Relaxed structures: WMo2VS8

One point defect at a time was put into WMo2VS8: S vacancy (site 2 of 4); Mo vacancy; S-on-Mo antisite. The perfect cell has 24 atoms. Its lattice was held, and the atoms relaxed.

WMo2VS8 (Imm2), relaxed in PBE+D3(BJ):
{"group": "Imm2", "cell": {"a": 3.149, "b": 23.804, "c": 5.46}, "sites": [["Mo", "4d", 0, 0.2501, 0.6661], ["S", "4d", 0, 0.0634, 0.6742], ["S", "4d", 0, 0.1843, 0.3333], ["S", "4d", 0, 0.3156, 0.3324], ["S", "4d", 0, 0.4358, 0.6604], ["V", "2b", 0, 0.5, 0.3305], ["W", "2a", 0, 0, 0.3367]]}

A neutral S vacancy (site 2 of 4) in WMo2VS8 (Imm2), 24-atom cell, spin-polarized, relaxed in PBE+D3(BJ):
23
Lattice="-6.2977 0 0 -3.1489 0 5.4598 1.5744 11.902 2.7299" pbc="T T T"
S -4.693 1.562 0.883
S -1.603 1.562 0.883
W -6.297 0.031 1.825
W -3.148 0.007 1.791
S -3.149 4.377 1.824
S -0.002 4.377 1.818
S -3.152 7.507 1.811
S 0.002 7.504 1.813
Mo -6.298 5.942 3.636
Mo -3.15 5.949 3.636
S -3.159 10.382 3.599
S 0.012 10.383 3.599
S -3.148 1.347 3.7
S -6.297 1.561 3.698
S -4.72 4.381 4.542
S -1.58 4.379 4.541
S -4.726 7.51 4.549
V -7.799 0.04 4.563
V -4.794 0.04 4.563
S -1.573 7.508 4.551
Mo -7.873 5.935 6.365
Mo -4.724 5.94 6.365
S -4.722 10.406 6.388

A neutral S-on-Mo antisite in WMo2VS8 (Imm2), 24-atom cell, relaxed in PBE+D3(BJ):
24
Lattice="-6.2977 0 0 -3.1489 0 5.4598 1.5744 11.902 2.7299" pbc="T T T"
S -4.726 1.536 0.873
S -1.573 1.53 0.869
W -3.15 0.008 1.833
S -3.176 7.557 1.803
S 0.029 7.558 1.803
S -3.06 4.35 1.876
S -0.087 4.35 1.877
Mo -6.324 6.079 3.624
Mo -3.121 6.079 3.624
S -3.144 10.378 3.599
S -0.006 10.375 3.6
S -6.296 1.507 3.675
S -3.153 1.517 3.678
S -1.573 4.358 4.445
V -7.877 0.011 4.533
V -4.721 0.004 4.532
S -4.723 4.539 4.554
S -4.722 7.609 4.556
S -1.574 7.565 4.576
W -4.724 11.899 4.558
S -7.871 5.232 6.374
Mo -4.722 6.077 6.409
S -4.726 10.398 6.409
S -1.574 10.408 6.406
